Relaxed structures: YIn2Cu3O6

Films of YIn2Cu3O6 with (010) faces were cut to different thicknesses. Each has the bulk's composition, and bare surfaces. Indices refer to the conventional cell of the ordered crystal (C2/m). On the hexagonal axes of the simpler crystal in which Y and In aren't told apart, (010) is of the type {11-20}. The in-plane lattice was held at the bulk's, and all atoms relaxed.

YIn2Cu3O6 (C2/m), relaxed in PBEsol (Quantum ESPRESSO):
{"group": "C2/m", "cell": {"a": 5.839, "b": 10.109, "c": 6.051, "beta": 108.82}, "sites": [["Cu", "2a", 0, 0, 0], ["Cu", "4g", 0, 0.3251, 0], ["In", "4h", 0, 0.1666, 0.5], ["O", "4i", 0.095, 0, 0.3168], ["O", "8j", 0.1104, 0.3279, 0.3167], ["Y", "2d", 0, 0.5, 0.5]]}

The (010) surface of YIn2Cu3O6 (C2/m), 5.1 Å film, relaxed in PBEsol (Quantum ESPRESSO):
12
Lattice="6.0517 -0.0005 0 -1.884 5.5287 0 0 0 16.5353" pbc="T T F"
O 1.639 0.792 6.598
O 2.529 4.736 6.598
Cu 0 0 6.666
In 2.084 2.764 6.676
Y 3.026 0 8.268
O 3.426 2.193 8.268
Cu -0.942 2.764 8.268
O 0.742 3.335 8.268
Cu 0 0 9.869
O 1.639 0.792 9.938
In 2.084 2.764 9.859
O 2.529 4.736 9.938

The (010) surface of YIn2Cu3O6 (C2/m), 10.1 Å film, relaxed in PBEsol (Quantum ESPRESSO):
24
Lattice="6.0517 -0.0005 0 -1.884 5.5287 0 0 0 21.6014" pbc="T T F"
Cu 0 0 6.649
O 1.628 0.809 6.557
O 2.539 4.719 6.557
In 2.084 2.764 6.781
Y 3.026 0 8.128
O 3.4 2.205 8.369
Cu -0.942 2.764 8.426
O 0.767 3.323 8.369
O 1.716 0.606 9.946
O 2.452 4.922 9.946
Cu 0 0 9.957
In 2.084 2.764 10.047
In 3.026 0 11.554
Cu -0.942 2.764 11.645
O 3.394 2.157 11.655
O 0.774 3.371 11.655
Cu 0 0 13.175
O 1.709 0.559 13.232
O 2.458 4.97 13.232
Y 2.084 2.764 13.473
In 3.026 0 14.821
O 3.481 1.955 15.045
Cu -0.942 2.764 14.953
O 0.686 3.573 15.045

The (010) surface of YIn2Cu3O6 (C2/m), 15.2 Å film, relaxed in PBEsol (Quantum ESPRESSO):
36
Lattice="6.0517 -0.0005 0 -1.884 5.5287 0 0 0 26.6676" pbc="T T F"
Cu 0 0 6.649
O 1.63 0.804 6.567
O 2.537 4.724 6.567
In 2.084 2.764 6.753
Y 3.026 0 8.154
O 3.4 2.208 8.344
O 0.767 3.32 8.344
Cu -0.942 2.764 8.412
Cu 0 0 9.981
O 1.72 0.602 9.976
In 2.084 2.764 10.003
O 2.448 4.926 9.976
In 3.026 0 11.624
O 3.404 2.151 11.605
Cu -0.942 2.764 11.571
O 0.764 3.377 11.605
Cu 0 0 13.334
O 1.741 0.522 13.334
Y 2.084 2.764 13.334
O 2.427 5.006 13.334
In 3.026 0 15.043
O 3.404 2.151 15.062
Cu -0.942 2.764 15.097
O 0.764 3.377 15.062
Cu 0 0 16.687
O 1.72 0.602 16.691
In 2.084 2.764 16.664
O 2.448 4.926 16.691
O 3.4 2.208 18.323
Cu -0.942 2.764 18.255
O 0.767 3.32 18.323
Y 3.026 0 18.514
In 2.084 2.764 19.915
Cu 0 0 20.019
O 1.63 0.804 20.1
O 2.537 4.724 20.1
